Relaxed structures: In4N2PAs

Shear strain was applied to In4N2PAs between [010] and [001]. The strain is the decrease of the right angle between them, in hundredths of a radian. Indices refer to the conventional cell of the ordered crystal (Pm). On the hexagonal axes of the simpler crystal in which P and As aren't told apart, [001] is of the type <10-10> and [010] is of the type <11-20>. Only the atoms relaxed in the strained cells.

In4N2PAs (Pm), relaxed in r2SCAN (our DFT code):
{"group": "Pm", "cell": {"a": 6.469, "b": 3.854, "c": 6.712, "beta": 90.04}, "sites": [["As", "1a", 0.6353, 0, 0.8362], ["In", "1a", 0.0418, 0, 0.8332], ["In", "1a", 0.4579, 0, 0.1731], ["In", "1b", 0.0289, 0.5, 0.3332], ["In", "1b", 0.4588, 0.5, 0.6594], ["N", "1a", 0.1224, 0, 0.1687], ["N", "1b", 0.1239, 0.5, 0.6639], ["P", "1b", 0.631, 0.5, 0.3324]]}

In4N2PAs (Pm), relaxed in HSE06 (our DFT code):
{"group": "Pm", "cell": {"a": 6.453, "b": 3.849, "c": 6.7, "beta": 90.03}, "sites": [["As", "1a", 0.6349, 0, 0.8362], ["In", "1a", 0.0418, 0, 0.833], ["In", "1a", 0.458, 0, 0.1732], ["In", "1b", 0.0288, 0.5, 0.3331], ["In", "1b", 0.4589, 0.5, 0.6595], ["N", "1a", 0.1227, 0, 0.1686], ["N", "1b", 0.1242, 0.5, 0.6639], ["P", "1b", 0.6307, 0.5, 0.3325]]}

In4N2PAs (Pm), relaxed in LDA (CP2K):
{"group": "Pm", "cell": {"a": 6.441, "b": 3.804, "c": 6.632, "beta": 90.08}, "sites": [["As", "1a", 0.6368, 0, 0.8371], ["In", "1a", 0.0428, 0, 0.8329], ["In", "1a", 0.4563, 0, 0.1738], ["In", "1b", 0.029, 0.5, 0.3329], ["In", "1b", 0.4576, 0.5, 0.6591], ["N", "1a", 0.1217, 0, 0.1684], ["N", "1b", 0.1235, 0.5, 0.6634], ["P", "1b", 0.6324, 0.5, 0.3324]]}

In4N2PAs (Pm), +2.25% shear strain between [010] and [001], relaxed in r2SCAN (our DFT code):
8
Lattice="-0.0001 -0.007 6.4688 -3.8546 -0.0433 0 -0.0757 -6.7128 -0.0027" pbc="T T T"
In -1.972 -4.498 0.185
In -3.863 -1.163 0.27
N -3.904 -5.625 0.79
N -1.941 -2.279 0.801
In -3.907 -5.597 2.96
In -1.952 -2.311 2.967
P -1.996 -4.507 4.08
As -0.042 -1.104 4.109

In4N2PAs (Pm), +2.25% shear strain between [010] and [001], relaxed in PBEsol (our DFT code):
8
Lattice="-0.0001 -0.0099 6.471 -3.8262 -0.0431 0 -0.0751 -6.6766 0.0004" pbc="T T T"
In -1.957 -4.476 0.19
In -3.835 -1.159 0.281
N -3.873 -5.597 0.788
N -1.925 -2.271 0.799
In -3.877 -5.564 2.95
In -1.941 -2.302 2.958
P -1.98 -4.483 4.091
As -0.045 -1.092 4.122

In4N2PAs (Pm), +2.25% shear strain between [010] and [001], relaxed in HSE06 (our DFT code):
8
Lattice="-0.0001 -0.0068 6.4533 -3.849 -0.0432 0 -0.0755 -6.6998 -0.0029" pbc="T T T"
In -1.968 -4.49 0.183
In -3.856 -1.162 0.268
N -3.899 -5.615 0.79
N -1.939 -2.275 0.801
In -3.901 -5.586 2.954
In -1.949 -2.306 2.961
P -1.993 -4.498 4.068
As -0.043 -1.101 4.097

In4N2PAs (Pm), +2.25% shear strain between [010] and [001], relaxed in LDA (CP2K):
8
Lattice="-0.0001 -0.0094 6.4411 -3.804 -0.0428 0 -0.0747 -6.6324 -0.0001" pbc="T T T"
In -1.948 -4.446 0.187
In -3.814 -1.151 0.276
N -3.852 -5.56 0.784
N -1.915 -2.255 0.795
In -3.854 -5.527 2.939
In -1.926 -2.287 2.947
P -1.968 -4.455 4.073
As -0.042 -1.086 4.102

In4N2PAs (Pm), +4.5% shear strain between [010] and [001], relaxed in r2SCAN (our DFT code):
8
Lattice="-0.0002 -0.007 6.4688 -3.8546 -0.0866 0 -0.1513 -6.7128 -0.0027" pbc="T T T"
In -2.016 -4.519 0.185
In -3.871 -1.206 0.269
N -3.953 -5.67 0.79
N -1.955 -2.302 0.801
In -3.96 -5.641 2.96
In -1.976 -2.332 2.966
P -2.064 -4.528 4.08
As -0.083 -1.103 4.109

In4N2PAs (Pm), +4.5% shear strain between [010] and [001], relaxed in PBEsol (our DFT code):
8
Lattice="-0.0002 -0.0099 6.471 -3.8262 -0.0861 0 -0.1502 -6.6766 0.0004" pbc="T T T"
In -2.002 -4.498 0.19
In -3.844 -1.202 0.281
N -3.92 -5.642 0.788
N -1.938 -2.294 0.799
In -3.928 -5.607 2.95
In -1.965 -2.323 2.958
P -2.048 -4.504 4.092
As -0.088 -1.091 4.122

In4N2PAs (Pm), +4.5% shear strain between [010] and [001], relaxed in HSE06 (our DFT code):
8
Lattice="-0.0002 -0.0068 6.4533 -3.849 -0.0864 0 -0.1511 -6.6998 -0.0029" pbc="T T T"
In -2.011 -4.51 0.182
In -3.863 -1.205 0.266
N -3.949 -5.659 0.791
N -1.954 -2.298 0.802
In -3.953 -5.629 2.955
In -1.976 -2.327 2.962
P -2.06 -4.519 4.068
As -0.085 -1.101 4.096

In4N2PAs (Pm), +4.5% shear strain between [010] and [001], relaxed in LDA (CP2K):
8
Lattice="-0.0002 -0.0094 6.4411 -3.804 -0.0855 0 -0.1493 -6.6324 -0.0001" pbc="T T T"
In -1.993 -4.467 0.187
In -3.824 -1.194 0.275
N -3.898 -5.604 0.784
N -1.927 -2.278 0.796
In -3.905 -5.57 2.938
In -1.951 -2.308 2.946
P -2.035 -4.475 4.074
As -0.085 -1.085 4.102

In4N2PAs (Pm), +6.75% shear strain between [010] and [001], relaxed in r2SCAN (our DFT code):
8
Lattice="-0.0003 -0.007 6.4688 -3.8546 -0.1299 -0.0001 -0.227 -6.7128 -0.0027" pbc="T T T"
In -2.061 -4.54 0.185
In -3.879 -1.249 0.268
N -4.002 -5.716 0.791
N -1.969 -2.327 0.802
In -4.013 -5.684 2.959
In -2.002 -2.352 2.966
P -2.132 -4.548 4.081
As -0.124 -1.101 4.109

In4N2PAs (Pm), +6.75% shear strain between [010] and [001], relaxed in PBEsol (our DFT code):
8
Lattice="-0.0003 -0.0099 6.471 -3.8262 -0.1292 0 -0.2253 -6.6766 0.0004" pbc="T T T"
In -2.047 -4.519 0.192
In -3.853 -1.245 0.28
N -3.968 -5.687 0.788
N -1.951 -2.318 0.799
In -3.978 -5.651 2.949
In -1.99 -2.343 2.957
P -2.115 -4.525 4.092
As -0.131 -1.089 4.122

In4N2PAs (Pm), +6.75% shear strain between [010] and [001], relaxed in HSE06 (our DFT code):
8
Lattice="-0.0003 -0.0068 6.4533 -3.849 -0.1296 -0.0001 -0.2266 -6.6998 -0.0029" pbc="T T T"
In -2.053 -4.53 0.182
In -3.869 -1.246 0.264
N -3.998 -5.705 0.792
N -1.969 -2.322 0.803
In -4.006 -5.673 2.955
In -2.003 -2.348 2.962
P -2.127 -4.54 4.069
As -0.127 -1.1 4.096

In4N2PAs (Pm), +6.75% shear strain between [010] and [001], relaxed in LDA (CP2K):
8
Lattice="-0.0003 -0.0094 6.4411 -3.804 -0.1283 0 -0.224 -6.6324 -0.0001" pbc="T T T"
In -2.037 -4.489 0.188
In -3.833 -1.237 0.275
N -3.945 -5.649 0.784
N -1.939 -2.302 0.796
In -3.955 -5.613 2.937
In -1.977 -2.328 2.946
P -2.102 -4.495 4.075
As -0.128 -1.083 4.102
